Relaxed structures: In2Al2AsP3

In In2Al2AsP3, every Al atom was replaced by B or Ga. Each began in the structure of In2Al2AsP3, and the atoms and the lattice relaxed within its symmetry.

In2Al2AsP3 (P3m1), relaxed in rev-vdW-DF2 (VASP):
{"group": "P3m1", "cell": {"a": 4.051, "c": 13.425}, "sites": [["Al", "1b", "1/3", "2/3", 0.5018], ["Al", "1b", "1/3", "2/3", 0.9938], ["As", "1b", "1/3", "2/3", 0.1774], ["In", "1c", "2/3", "1/3", 0.258], ["In", "1c", "2/3", "1/3", 0.7498], ["P", "1b", "1/3", "2/3", 0.6788], ["P", "1c", "2/3", "1/3", 0.4491], ["P", "1c", "2/3", "1/3", 0.9416]]}

In2Al2AsP3 (P3m1), relaxed in HSE06 (our DFT code):
{"group": "P3m1", "cell": {"a": 4.041, "c": 13.346}, "sites": [["Al", "1b", "1/3", "2/3", 0.5018], ["Al", "1b", "1/3", "2/3", 0.9943], ["As", "1b", "1/3", "2/3", 0.178], ["In", "1c", "2/3", "1/3", 0.2572], ["In", "1c", "2/3", "1/3", 0.7495], ["P", "1b", "1/3", "2/3", 0.6793], ["P", "1c", "2/3", "1/3", 0.4486], ["P", "1c", "2/3", "1/3", 0.9415]]}

In2Al2AsP3 (P3m1), relaxed in LDA (SIESTA):
{"group": "P3m1", "cell": {"a": 4.008, "c": 13.253}, "sites": [["Al", "1b", "1/3", "2/3", 0.5014], ["Al", "1b", "1/3", "2/3", 0.9938], ["As", "1b", "1/3", "2/3", 0.1778], ["In", "1c", "2/3", "1/3", 0.2577], ["In", "1c", "2/3", "1/3", 0.75], ["P", "1b", "1/3", "2/3", 0.6793], ["P", "1c", "2/3", "1/3", 0.4487], ["P", "1c", "2/3", "1/3", 0.9416]]}

In2B2AsP3 (P3m1), unstable to distortion according to a learned potential, relaxed in PBEsol (our DFT code):
{"group": "P3m1", "cell": {"a": 3.112, "c": 16.398}, "sites": [["As", "1b", "1/3", "2/3", 0.1173], ["B", "1b", "1/3", "2/3", 0.5069], ["B", "1b", "1/3", "2/3", 0.9902], ["In", "1c", "2/3", "1/3", 0.3034], ["In", "1c", "2/3", "1/3", 0.7879], ["P", "1b", "1/3", "2/3", 0.6253], ["P", "1c", "2/3", "1/3", 0.4669], ["P", "1c", "2/3", "1/3", 0.9523]]}

In2B2AsP3 (P3m1), unstable to distortion according to a learned potential, relaxed in rev-vdW-DF2 (VASP):
{"group": "P3m1", "cell": {"a": 3.123, "c": 17.177}, "sites": [["As", "1b", "1/3", "2/3", 0.1148], ["B", "1b", "1/3", "2/3", 0.5033], ["B", "1b", "1/3", "2/3", 0.9927], ["In", "1c", "2/3", "1/3", 0.3067], ["In", "1c", "2/3", "1/3", 0.7982], ["P", "1b", "1/3", "2/3", 0.6158], ["P", "1c", "2/3", "1/3", 0.4636], ["P", "1c", "2/3", "1/3", 0.955]]}

In2B2AsP3 (P3m1), unstable to distortion according to a learned potential, relaxed in HSE06 (our DFT code):
{"group": "P3m1", "cell": {"a": 3.106, "c": 17.113}, "sites": [["As", "1b", "1/3", "2/3", 0.1112], ["B", "1b", "1/3", "2/3", 0.5053], ["B", "1b", "1/3", "2/3", 0.9902], ["In", "1c", "2/3", "1/3", 0.3109], ["In", "1c", "2/3", "1/3", 0.7968], ["P", "1b", "1/3", "2/3", 0.618], ["P", "1c", "2/3", "1/3", 0.4657], ["P", "1c", "2/3", "1/3", 0.9521]]}

In2B2AsP3 (P3m1), unstable to distortion according to a learned potential, relaxed in LDA (SIESTA):
{"group": "P3m1", "cell": {"a": 3.086, "c": 16.73}, "sites": [["As", "1b", "1/3", "2/3", 0.1164], ["B", "1b", "1/3", "2/3", 0.5047], ["B", "1b", "1/3", "2/3", 0.9922], ["In", "1c", "2/3", "1/3", 0.3055], ["In", "1c", "2/3", "1/3", 0.7946], ["P", "1b", "1/3", "2/3", 0.6201], ["P", "1c", "2/3", "1/3", 0.4638], ["P", "1c", "2/3", "1/3", 0.9528]]}

In2Ga2AsP3 (P3m1), relaxed in r2SCAN (our DFT code):
{"group": "P3m1", "cell": {"a": 4.035, "c": 13.388}, "sites": [["As", "1b", "1/3", "2/3", 0.1779], ["Ga", "1b", "1/3", "2/3", 0.5025], ["Ga", "1b", "1/3", "2/3", 0.9952], ["In", "1c", "2/3", "1/3", 0.257], ["In", "1c", "2/3", "1/3", 0.7496], ["P", "1b", "1/3", "2/3", 0.6792], ["P", "1c", "2/3", "1/3", 0.4478], ["P", "1c", "2/3", "1/3", 0.941]]}

In2Ga2AsP3 (P3m1), relaxed in PBEsol (our DFT code):
{"group": "P3m1", "cell": {"a": 4.021, "c": 13.336}, "sites": [["As", "1b", "1/3", "2/3", 0.1779], ["Ga", "1b", "1/3", "2/3", 0.5023], ["Ga", "1b", "1/3", "2/3", 0.9946], ["In", "1c", "2/3", "1/3", 0.2575], ["In", "1c", "2/3", "1/3", 0.7496], ["P", "1b", "1/3", "2/3", 0.6794], ["P", "1c", "2/3", "1/3", 0.4481], ["P", "1c", "2/3", "1/3", 0.9409]]}

In2Ga2AsP3 (P3m1), relaxed in rev-vdW-DF2 (VASP):
{"group": "P3m1", "cell": {"a": 4.053, "c": 13.47}, "sites": [["As", "1b", "1/3", "2/3", 0.1778], ["Ga", "1b", "1/3", "2/3", 0.5027], ["Ga", "1b", "1/3", "2/3", 0.9944], ["In", "1c", "2/3", "1/3", 0.2579], ["In", "1c", "2/3", "1/3", 0.7495], ["P", "1b", "1/3", "2/3", 0.6793], ["P", "1c", "2/3", "1/3", 0.4482], ["P", "1c", "2/3", "1/3", 0.9405]]}

In2Ga2AsP3 (P3m1), relaxed in HSE06 (our DFT code):
{"group": "P3m1", "cell": {"a": 4.04, "c": 13.38}, "sites": [["As", "1b", "1/3", "2/3", 0.1784], ["Ga", "1b", "1/3", "2/3", 0.5024], ["Ga", "1b", "1/3", "2/3", 0.995], ["In", "1c", "2/3", "1/3", 0.2569], ["In", "1c", "2/3", "1/3", 0.7493], ["P", "1b", "1/3", "2/3", 0.6797], ["P", "1c", "2/3", "1/3", 0.4477], ["P", "1c", "2/3", "1/3", 0.9407]]}

In2Ga2AsP3 (P3m1), relaxed in LDA (SIESTA):
{"group": "P3m1", "cell": {"a": 3.998, "c": 13.277}, "sites": [["As", "1b", "1/3", "2/3", 0.178], ["Ga", "1b", "1/3", "2/3", 0.5022], ["Ga", "1b", "1/3", "2/3", 0.9945], ["In", "1c", "2/3", "1/3", 0.2576], ["In", "1c", "2/3", "1/3", 0.7497], ["P", "1b", "1/3", "2/3", 0.6795], ["P", "1c", "2/3", "1/3", 0.4479], ["P", "1c", "2/3", "1/3", 0.9407]]}

In2Ga2AsP3 (P3m1), held on the lattice of In2Al2AsP3, relaxed in r2SCAN (our DFT code):
{"group": "P3m1", "cell": {"a": 4.041, "c": 13.364}, "sites": [["As", "1b", "1/3", "2/3", 0.1781], ["Ga", "1b", "1/3", "2/3", 0.5025], ["Ga", "1b", "1/3", "2/3", 0.9951], ["In", "1c", "2/3", "1/3", 0.2568], ["In", "1c", "2/3", "1/3", 0.7494], ["P", "1b", "1/3", "2/3", 0.6794], ["P", "1c", "2/3", "1/3", 0.4479], ["P", "1c", "2/3", "1/3", 0.941]]}

In2Ga2AsP3 (P3m1), held on the lattice of In2Al2AsP3, relaxed in PBEsol (our DFT code):
{"group": "P3m1", "cell": {"a": 4.03, "c": 13.308}, "sites": [["As", "1b", "1/3", "2/3", 0.1781], ["Ga", "1b", "1/3", "2/3", 0.5022], ["Ga", "1b", "1/3", "2/3", 0.9945], ["In", "1c", "2/3", "1/3", 0.2572], ["In", "1c", "2/3", "1/3", 0.7494], ["P", "1b", "1/3", "2/3", 0.6796], ["P", "1c", "2/3", "1/3", 0.4482], ["P", "1c", "2/3", "1/3", 0.941]]}

In2Ga2AsP3 (P3m1), held on the lattice of In2Al2AsP3, relaxed in rev-vdW-DF2 (VASP):
{"group": "P3m1", "cell": {"a": 4.051, "c": 13.423}, "sites": [["As", "1b", "1/3", "2/3", 0.1779], ["Ga", "1b", "1/3", "2/3", 0.5025], ["Ga", "1b", "1/3", "2/3", 0.9944], ["In", "1c", "2/3", "1/3", 0.2576], ["In", "1c", "2/3", "1/3", 0.7494], ["P", "1b", "1/3", "2/3", 0.6794], ["P", "1c", "2/3", "1/3", 0.4483], ["P", "1c", "2/3", "1/3", 0.9407]]}

In2Ga2AsP3 (P3m1), held on the lattice of In2Al2AsP3, relaxed in HSE06 (our DFT code):
{"group": "P3m1", "cell": {"a": 4.041, "c": 13.344}, "sites": [["As", "1b", "1/3", "2/3", 0.1785], ["Ga", "1b", "1/3", "2/3", 0.5023], ["Ga", "1b", "1/3", "2/3", 0.9948], ["In", "1c", "2/3", "1/3", 0.2568], ["In", "1c", "2/3", "1/3", 0.7492], ["P", "1b", "1/3", "2/3", 0.6798], ["P", "1c", "2/3", "1/3", 0.4478], ["P", "1c", "2/3", "1/3", 0.9408]]}

In2Ga2AsP3 (P3m1), held on the lattice of In2Al2AsP3, relaxed in LDA (SIESTA):
{"group": "P3m1", "cell": {"a": 4.008, "c": 13.25}, "sites": [["As", "1b", "1/3", "2/3", 0.1783], ["Ga", "1b", "1/3", "2/3", 0.5021], ["Ga", "1b", "1/3", "2/3", 0.9944], ["In", "1c", "2/3", "1/3", 0.2573], ["In", "1c", "2/3", "1/3", 0.7495], ["P", "1b", "1/3", "2/3", 0.6797], ["P", "1c", "2/3", "1/3", 0.448], ["P", "1c", "2/3", "1/3", 0.9408]]}
